Monoclinic Ga3In2AsSb4 from first principles

Ga3In2AsSb4 was built from Ga3Al2AsSb4 (Cm; itself made from GaSb by substitution) by replacing Al by In.

How was it computed?
The geometry is from r2SCAN (VASP, 450 eV cutoff) under symmetry constraints. Single-point runs followed with PBE (GPAW). Values from PBEsol (VASP) and the machine-learned potential PET-OMat-S follow a separate relaxation.

Computing times, on virtual CPUs of a shared server
Method | k-points | One run
r2SCAN (VASP) | 6×6×6 | not given
r2SCAN (GPAW) | 6×6×6 | 52 min on 8 CPUs
PBEsol (VASP) | 6×6×6 | not given
PBE (GPAW) | 6×6×6 | 9.8 min on 8 CPUs
r2SCAN+rVV10 (VASP) | 6×6×6 | not given
PET-OMat-S | n/a | under 1 s on 1 CPU
One run is the wall time to compute the 10-atom cell from scratch, at fixed geometry with those k-points, plus any analysis of its bands, orbitals and charges, which differs between methods.

What does the calculation predict?
Band gap (eV): r2SCAN gives 0.14, PBEsol gives 0.00, PBE gives 0.00
Formation energy (eV/atom): r2SCAN gives −0.257, PBEsol gives −0.119, PET-OMat-S gives −0.149
Volume per atom (Å³): r2SCAN gives 29.94, PBEsol gives 29.60, PET-OMat-S gives 31.11
Bulk modulus (GPa): PET-OMat-S gives 43

The r2SCAN gap is so narrow that the bands may be crossed or inverted. Local-orbital PBE in the program CP2K has no result, as it failed a test of convergence.

What is known of its stability?
At 0 K, PET-OMat-S finds no imaginary vibration in a supercell of 80 atoms.

Where are the atoms?
The crystal is monoclinic (Cm). Its primitive cell in extended XYZ format, in Å:
10
Lattice="0 -4.3952 0 -7.2538 2.1976 -0.0032 -1.9825 2.1976 -9.3906" pbc="T T T"
In -7.242 2.198 -0.057
In -5.87 2.198 -7.344
Ga -2.76 0 -5.545
Ga -6.536 0 -3.898
Ga -3.296 -2.198 -1.95
As -5.199 0 -5.984
Sb -2.747 0 -0.551
Sb -8.646 2.198 -7.823
Sb -1.955 -2.198 -4.247
Sb -5.884 2.198 -2.53